Relaxed structures: KNaF2

Shear strain was applied to KNaF2 between [11-20] and [0001]. The strain is the decrease of the right angle between them, in hundredths of a radian. Indices refer to the conventional cell of the ordered crystal (R-3m). Only the atoms relaxed in the strained cells.

KNaF2 (R-3m), relaxed in PBEsol (VASP):
{"group": "R-3m", "cell": {"a": 3.499, "c": 17.416}, "sites": [["F", "6c", 0, 0, 0.2602], ["K", "3b", 0, 0, 0.5], ["Na", "3a", 0, 0, 0]]}

KNaF2 (R-3m), +2.25% shear strain between [11-20] and [0001], relaxed in PBEsol (VASP):
{"group": "P-1", "cell": {"a": 3.499, "b": 3.499, "c": 6.11, "alpha": 74.0, "beta": 89.39, "gamma": 60.0}, "sites": [["F", "2i", 0.2581, 0.4817, 0.7805], ["K", "1f", 0.5, 0, 0.5], ["Na", "1a", 0, 0, 0]]}

KNaF2 (R-3m), +4.5% shear strain between [11-20] and [0001], relaxed in PBEsol (VASP):
{"group": "P-1", "cell": {"a": 3.499, "b": 3.499, "c": 6.074, "alpha": 74.54, "beta": 88.77, "gamma": 60.01}, "sites": [["F", "2i", 0.2561, 0.4837, 0.7805], ["K", "1f", 0.5, 0, 0.5], ["Na", "1a", 0, 0, 0]]}

KNaF2 (R-3m), +6.75% shear strain between [11-20] and [0001], relaxed in PBEsol (VASP):
{"group": "P-1", "cell": {"a": 3.499, "b": 3.499, "c": 6.038, "alpha": 75.08, "beta": 88.15, "gamma": 60.03}, "sites": [["F", "2i", 0.2542, 0.4858, 0.7804], ["K", "1f", 0.5, 0, 0.5], ["Na", "1a", 0, 0, 0]]}
